Computed properties of InGaTe5 (I-4)

This crystal was derived from Ga2Te5 (I4/m) by replacing 50% of the Ga by In in an ordered pattern.

The geometry is from PBEsol (VASP, 450 eV cutoff) under symmetry constraints. Single-point runs followed with the hybrid HSE06 (VASP). Values from the machine-learned potential PET-MAD-S 1.6 follow a separate relaxation.

Computing times, on virtual CPUs of a shared server
Method | k-points | One run
PBEsol (VASP) | 5×5×5 | not given
r2SCAN (GPAW) | 5×5×5 | 2.8 min on 2 CPUs
HSE06 (VASP) | 3×3×3 | not given
PET-MAD-S 1.6 | n/a | under 1 s on 1 CPU
One run is the wall time to compute the 7-atom cell from scratch, at fixed geometry with those k-points, plus any analysis of its bands, orbitals and charges, which differs between methods.

Spin-orbit coupling is left out of the properties listed below, though the crystal holds Te. In PBEsol, the valence edge lies off the points of symmetry and was only roughly located, which at times puts the hole mass 10% or more off.

The crystal is tetragonal (I-4). Its primitive cell in POSCAR format:
InGaTe5
1.0
-3.9622 3.9622 3.5317
3.9622 -3.9622 3.5317
3.9622 3.9622 -3.5317
In Ga Te
1 1 5
Direct
0.25 0.75 0.5
0.75 0.25 0.5
0.6913 0.2142 0.8729
0.3413 0.8184 0.1271
0.7858 0.6587 0.4771
0.1816 0.3087 0.5229
0 0 0

In has 4 Te at 2.81 Å; Ga has 4 Te at 2.67 Å.

Property | Method and value
Band gap (eV) | PBEsol gives 0.76, HSE06 gives 1.38
Formation energy (eV/atom) | PBEsol gives −0.199, PET-MAD-S 1.6 gives −0.321
Volume per atom (Å³) | PBEsol gives 31.68, PET-MAD-S 1.6 gives 34.25
Bulk modulus (GPa) | PBEsol gives 21, PET-MAD-S 1.6 gives 17
Harmonic-mean hole mass (m_e) | PBEsol gives 0.29
Shear modulus (GPa) | PBEsol gives 17, PET-MAD-S 1.6 gives 14

In PBEsol the gap is direct; the valence edge is mainly Te p; the conduction edge is mainly Te p, In s and Ga s.

At 0 K, PBEsol finds no imaginary vibration at the zone centre. Its PBEsol energy of mixing from Ga2Te5 and In2Te5 in the I4/m structure is +5 meV/atom.